Crystal record: TiAl2B6 (R-3m)

This crystal was derived from TiB2 (P6/mmm) by replacing 66.7% of the Ti by Al in an ordered pattern.

Method
We optimised the atoms and lattice with plane-wave PBEsol in VASP, keeping the symmetry. For comparison we relaxed it with the machine-learned potential PET-OMAD-S.

Computing times, on virtual CPUs of a shared server
Method | k-points | One run
PBEsol (VASP) | 8×8×8 | 49 s on 1 CPU
r2SCAN (VASP) | 8×8×8 | 2.5 min on 1 CPU
PET-OMAD-S | n/a | under 1 s on 1 CPU
One run is the wall time to compute the 9-atom cell from scratch, at fixed geometry with those k-points, plus any analysis of its bands, orbitals and charges, which differs between methods.

The thermal expansion is from quasi-harmonic theory to first order, for the perfect crystal. Against 85 measured crystals, PBEsol's mean coefficient was typically 8% off in insulators and 12% in metals, mostly too low, and one time in ten a quarter off or more. The phonons were computed in supercells, with k-meshes of their own and a smearing of 0.3 eV. The learned potential's expansion is only a rough guide: typically 10% off PBEsol's, and at times a third or more. A metal's electrons add a small part, which the learned potential leaves out. The heat capacity is that of harmonic phonons and any free electrons at the static lattice, with the work of expansion. Against 97 measured crystals, PBEsol's heat capacity was typically 1.5% off, and one time in ten 5% or more.

Structure
The crystal is trigonal (R-3m). Its primitive cell in POSCAR format:
TiAl2B6
1.0
1.4915 -2.5833 -3.2811
-2.983 0 -3.2811
1.4915 2.5833 -3.2811
B Al Ti
6 2 1
Direct
0.5002 0.8332 0.1667
0.8332 0.1667 0.5002
0.1667 0.5002 0.8332
0.8332 0.5002 0.1667
0.1667 0.8332 0.5002
0.5002 0.1667 0.8332
0.9997 0.9997 0.9997
0.3337 0.3337 0.3337
0.6667 0.6667 0.6667

Stability
At 0 K, PBEsol finds no imaginary vibration at the zone centre. Its PBEsol energy of mixing from TiB2 and AlB2 in the P6/mmm structure is +67 meV/atom.

Properties
Formation energy (eV/atom): PBEsol gives −0.357, PET-OMAD-S gives −0.384
Volume per atom (Å³): PBEsol gives 8.43, PET-OMAD-S gives 8.44
Mean linear thermal expansion coefficient at 300 K (10⁻⁶/K): PBEsol gives 8.11, PET-OMAD-S gives 8.68
Heat capacity at constant pressure at 300 K (J/(K·mol of atoms)): PBEsol gives 15.9, PET-OMAD-S gives 15.5

It has no band gap in PBEsol, and the states at the Fermi level are mainly Ti d and B p.